Relaxed structures: In3GaAs4

In In3GaAs4, one In atom in 12 (site 3 of 3) was replaced by Cd, Sn or Hg. All runs used one cell of 32 atoms, in which the atoms and the lattice relaxed.

Cd substituting for In (site 3 of 3) in In3GaAs4 (R3m), 1 in 12, relaxed in PBE (GPAW):
{"group": "R3m", "cell": {"a": 8.567, "c": 42.27}, "sites": [["As", "3a", 0, 0, 0.2471], ["As", "3a", 0, 0, 0.5035], ["As", "3a", 0, 0, 0.7511], ["As", "3a", 0, 0, 0.9992], ["As", "9b", 0.0006, 0.5003, 0.2468], ["As", "9b", 0.0039, 0.502, 0.7514], ["As", "9b", 0.167, 0.3339, 0.8365], ["As", "9b", 0.1672, 0.3343, 0.3329], ["Cd", "3a", 0, 0, 0.0612], ["Ga", "3a", 0, 0, 0.5624], ["Ga", "9b", 0.1667, 0.3335, 0.8957], ["In", "3a", 0, 0, 0.3106], ["In", "3a", 0, 0, 0.8142], ["In", "9b", 0.0037, 0.5019, 0.0628], ["In", "9b", 0.1674, 0.3347, 0.1473], ["In", "9b", 0.1678, 0.3356, 0.6434]]}

Sn substituting for In (site 3 of 3) in In3GaAs4 (R3m), 1 in 12, relaxed in PBE (GPAW):
{"group": "R3m", "cell": {"a": 8.624, "c": 42.187}, "sites": [["As", "3a", 0, 0, 0.2463], ["As", "3a", 0, 0, 0.5031], ["As", "3a", 0, 0, 0.7515], ["As", "3a", 0, 0, 0.9989], ["As", "9b", 0.0005, 0.5002, 0.5034], ["As", "9b", 0.0007, 0.5004, 0.9987], ["As", "9b", 0.1667, 0.3335, 0.5799], ["As", "9b", 0.1683, 0.3367, 0.0847], ["Ga", "3a", 0, 0, 0.5628], ["Ga", "9b", 0.0006, 0.5003, 0.563], ["In", "3a", 0, 0, 0.3096], ["In", "3a", 0, 0, 0.815], ["In", "9b", 0.0009, 0.5004, 0.8153], ["In", "9b", 0.0021, 0.5011, 0.3099], ["In", "9b", 0.1685, 0.337, 0.395], ["Sn", "3a", 0, 0, 0.0626]]}

Hg substituting for In (site 3 of 3) in In3GaAs4 (R3m), 1 in 12, spin-polarized, relaxed in PBE (GPAW):
{"group": "R3m", "cell": {"a": 8.572, "c": 42.297}, "sites": [["As", "3a", 0, 0, 0.2471], ["As", "3a", 0, 0, 0.5035], ["As", "3a", 0, 0, 0.7513], ["As", "3a", 0, 0, 0.9986], ["As", "9b", 0.0007, 0.5004, 0.2468], ["As", "9b", 0.0027, 0.5013, 0.7516], ["As", "9b", 0.1669, 0.3338, 0.8366], ["As", "9b", 0.167, 0.334, 0.3329], ["Ga", "3a", 0, 0, 0.5624], ["Ga", "9b", 0.1667, 0.3335, 0.8957], ["Hg", "3a", 0, 0, 0.0606], ["In", "3a", 0, 0, 0.3106], ["In", "3a", 0, 0, 0.8144], ["In", "9b", 0.0026, 0.5013, 0.0627], ["In", "9b", 0.1671, 0.3342, 0.6434], ["In", "9b", 0.1672, 0.3345, 0.1475]]}
